Relaxed structures: GaAs

The amount of C in GaAs was varied, by putting it in place of one As atom in cells of 36, 16 and 8 atoms. In each cell the atoms and the lattice relaxed.

GaAs (P63mc), relaxed in PBE (GPAW):
{"group": "P6_3mc", "cell": {"a": 4.066, "c": 6.698}, "sites": [["As", "2b", "1/3", "2/3", 0.1254], ["Ga", "2b", "1/3", "2/3", 0.4996]]}

C substituting for As in GaAs (P63mc), 5.56% C, relaxed in PBE (GPAW):
{"group": "R3m", "cell": {"a": 12.057, "c": 19.859}, "sites": [["As", "3a", 0, 0, 0.0701], ["As", "3a", 0, 0, 0.4018], ["As", "9b", 0.1077, 0.2153, 0.5722], ["As", "9b", 0.1093, 0.2187, 0.8984], ["As", "9b", 0.1099, 0.5549, 0.9027], ["As", "18c", 0.001, 0.3286, 0.7364], ["C", "3a", 0, 0, 0.7364], ["Ga", "3a", 0, 0, 0.2769], ["Ga", "3a", 0, 0, 0.6319], ["Ga", "3a", 0, 0, 0.9457], ["Ga", "9b", 0.0939, 0.1878, 0.771], ["Ga", "9b", 0.1099, 0.555, 0.7779], ["Ga", "9b", 0.1107, 0.2214, 0.4457], ["Ga", "18c", 0.0023, 0.3355, 0.6109]]}

C substituting for As in GaAs (P63mc), 12.5% C, relaxed in PBE (GPAW):
16
Lattice="-3.9485 0.0106 -6.5414 3.9485 0.0106 -6.5414 3.9485 -6.8818 0.0111" pbc="T T T"
As 2.008 -1.183 -10.651
As 3.948 -4.501 -10.585
Ga 1.961 -5.742 -9.821
Ga 0 -2.276 -9.752
As 1.992 -5.751 -7.343
As 5.905 -5.751 -7.343
C 3.948 -2.271 -7.349
As 0 -2.235 -7.307
Ga 3.948 -4.249 -6.691
Ga -2.247 -1.298 -6.635
Ga 2.247 -1.298 -6.635
Ga 0 -4.553 -6.539
As 3.948 -4.542 -4.187
As 1.941 -1.194 -4.11
Ga 1.988 -5.753 -3.28
Ga 0 -2.277 -2.887

C substituting for As in GaAs (P63mc), 25% C, relaxed in PBE (GPAW):
8
Lattice="3.8066 0 0 -1.9033 -3.2966 0 0 0 -13.2873" pbc="T T T"
As 1.903 -1.099 -11.069
Ga 0 -2.198 -10.001
As 0 -2.198 -7.512
Ga 1.903 -1.099 -6.489
As 1.903 -1.099 -4.026
Ga 0 -2.198 -2.837
C 0 -2.198 -0.833
Ga 1.903 -1.099 -0.417
